Relaxed structures: Sc4Zr

Films of Sc4Zr with (110) faces were cut to different thicknesses. Each has the bulk's composition, and bare surfaces. Indices refer to the conventional cell of the ordered crystal (I4/m). On the cubic axes of the simpler crystal in which Sc and Zr aren't told apart, (110) is of the type {210}. The in-plane lattice was held at the bulk's, and all atoms relaxed.

Sc4Zr (I4/m), relaxed in PBEsol:
{"group": "I4/m", "cell": {"a": 7.164, "c": 4.492}, "sites": [["Sc", "8h", 0.1021, 0.7064, 0.5], ["Zr", "2a", 0, 0, 0]]}

The (110) surface of Sc4Zr (I4/m), 5.1 Å film, relaxed in r2SCAN:
5
Lattice="4.5816 0 0 -2.2908 5.1605 0 0 0 17.0038" pbc="T T F"
Sc 2.291 4.178 6.581
Sc 0 2.072 7.577
Zr 2.291 0.003 8.502
Sc 2.291 3.094 9.426
Sc 0 0.987 10.423

The (110) surface of Sc4Zr (I4/m), 5.1 Å film, relaxed in PBEsol:
5
Lattice="4.4923 0 0 -2.2462 5.0657 0 0 0 17.0038" pbc="T T F"
Sc 2.246 4.121 6.607
Sc 0 2.041 7.583
Zr 2.246 0.003 8.502
Sc 2.246 3.03 9.421
Sc 0 0.95 10.397

The (110) surface of Sc4Zr (I4/m), 10.1 Å film, relaxed in r2SCAN:
10
Lattice="4.5816 0 0 -2.2908 5.1605 0 0 0 22.0654" pbc="T T F"
Sc 2.291 4.181 6.537
Sc 0 2.111 7.561
Zr 0 5.117 8.478
Sc 2.291 3.173 9.43
Sc 0 0.984 10.521
Sc 0 4.185 11.544
Sc 2.291 1.996 12.635
Zr 0 0.052 13.588
Sc 0 3.057 14.505
Sc 2.291 0.987 15.529

The (110) surface of Sc4Zr (I4/m), 10.1 Å film, relaxed in PBEsol:
10
Lattice="4.4923 0 0 -2.2462 5.0657 0 0 0 22.0654" pbc="T T F"
Sc 2.246 4.119 6.603
Sc 0 2.069 7.609
Zr 0 5.026 8.532
Sc 2.246 3.095 9.468
Sc 0 0.967 10.522
Sc 0 4.106 11.543
Sc 2.246 1.978 12.597
Zr 0 0.047 13.534
Sc 0 3.005 14.457
Sc 2.246 0.954 15.462

The (110) surface of Sc4Zr (I4/m), 15.2 Å film, relaxed in r2SCAN:
15
Lattice="4.5816 0 0 -2.2908 5.1605 0 0 0 27.1271" pbc="T T F"
Sc 2.291 4.19 6.494
Sc 0 2.113 7.506
Zr 0 5.136 8.425
Sc 2.291 3.176 9.391
Sc 0 0.998 10.453
Sc 0 4.196 11.5
Sc 2.291 2.051 12.592
Zr 0 0.005 13.564
Sc 0 3.12 14.535
Sc 2.291 0.975 15.627
Sc 2.291 4.172 16.674
Sc 0 1.994 17.736
Zr 2.291 0.035 18.702
Sc 2.291 3.057 19.621
Sc 0 0.981 20.633

The (110) surface of Sc4Zr (I4/m), 15.2 Å film, relaxed in PBEsol:
15
Lattice="4.4923 0 0 -2.2462 5.0657 0 0 0 27.1271" pbc="T T F"
Sc 2.246 4.126 6.61
Sc 0 2.065 7.607
Zr 0 5.042 8.532
Sc 2.246 3.098 9.474
Sc 0 0.979 10.508
Sc 0 4.11 11.545
Sc 2.246 2.016 12.598
Zr 0 0.005 13.564
Sc 0 3.06 14.529
Sc 2.246 0.966 15.582
Sc 2.246 4.096 16.619
Sc 0 1.978 17.653
Zr 2.246 0.033 18.595
Sc 2.246 3.01 19.521
Sc 0 0.949 20.517
